Relaxed structures: Sc3InN4

A uniaxial stress strained Sc3InN4 along [001]. Positive strain is tensile. Indices refer to the conventional cell of the ordered crystal (C2/m). On the cubic axes of the simpler crystal in which Sc and In aren't told apart, [001] is of the type <332>. The atoms and the rest of the lattice relaxed, so that the only stress is the imposed one.

Sc3InN4 (C2/m), -1.5% uniaxial strain along [001], relaxed in PBE:
{"group": "C2/m", "cell": {"a": 14.02, "b": 3.242, "c": 10.49, "beta": 127.87}, "sites": [["In", "4i", 0.1219, 0.5, 0.8719], ["N", "4i", 0.0586, 0, 0.6786], ["N", "4i", 0.0692, 0.5, 0.1896], ["N", "4i", 0.1863, 0, 0.0677], ["N", "4i", 0.1872, 0.5, 0.5608], ["Sc", "2a", 0, 0, 0], ["Sc", "2d", 0, 0.5, 0.5], ["Sc", "4i", 0.1271, 0, 0.3769], ["Sc", "4i", 0.2499, 0.5, 0.2499]]}

Sc3InN4 (C2/m), -0.75% uniaxial strain along [001], relaxed in PBE:
{"group": "C2/m", "cell": {"a": 14.04, "b": 3.238, "c": 10.57, "beta": 128.12}, "sites": [["In", "4i", 0.1221, 0.5, 0.8719], ["N", "4i", 0.0586, 0, 0.6784], ["N", "4i", 0.0691, 0.5, 0.1896], ["N", "4i", 0.1864, 0, 0.0679], ["N", "4i", 0.1873, 0.5, 0.5607], ["Sc", "2a", 0, 0, 0], ["Sc", "2d", 0, 0.5, 0.5], ["Sc", "4i", 0.1269, 0, 0.3768], ["Sc", "4i", 0.2499, 0.5, 0.2502]]}

Sc3InN4 (C2/m), +0.75% uniaxial strain along [001], relaxed in PBE:
{"group": "C2/m", "cell": {"a": 14.074, "b": 3.232, "c": 10.729, "beta": 128.57}, "sites": [["In", "4i", 0.1223, 0.5, 0.8719], ["N", "4i", 0.0586, 0, 0.6781], ["N", "4i", 0.0687, 0.5, 0.1895], ["N", "4i", 0.1866, 0, 0.0684], ["N", "4i", 0.1873, 0.5, 0.5605], ["Sc", "2a", 0, 0, 0], ["Sc", "2d", 0, 0.5, 0.5], ["Sc", "4i", 0.1265, 0, 0.3767], ["Sc", "4i", 0.2499, 0.5, 0.2509]]}

Sc3InN4 (C2/m), +1.5% uniaxial strain along [001], relaxed in PBE:
{"group": "C2/m", "cell": {"a": 14.089, "b": 3.229, "c": 10.809, "beta": 128.79}, "sites": [["In", "4i", 0.1224, 0.5, 0.8719], ["N", "4i", 0.0586, 0, 0.6779], ["N", "4i", 0.0685, 0.5, 0.1894], ["N", "4i", 0.1868, 0, 0.0687], ["N", "4i", 0.1874, 0.5, 0.5605], ["Sc", "2a", 0, 0, 0], ["Sc", "2d", 0, 0.5, 0.5], ["Sc", "4i", 0.1264, 0, 0.3767], ["Sc", "4i", 0.2499, 0.5, 0.2512]]}

Sc3InN4 (C2/m), +1.5% uniaxial strain along [001], other dimensions held, relaxed in PBE:
{"group": "C2/m", "cell": {"a": 14.14, "b": 3.235, "c": 10.809, "beta": 128.77}, "sites": [["In", "4i", 0.1224, 0.5, 0.8719], ["N", "4i", 0.0586, 0, 0.678], ["N", "4i", 0.0687, 0.5, 0.1895], ["N", "4i", 0.1866, 0, 0.0685], ["N", "4i", 0.1874, 0.5, 0.5605], ["Sc", "2a", 0, 0, 0], ["Sc", "2d", 0, 0.5, 0.5], ["Sc", "4i", 0.1265, 0, 0.3768], ["Sc", "4i", 0.2498, 0.5, 0.2511]]}
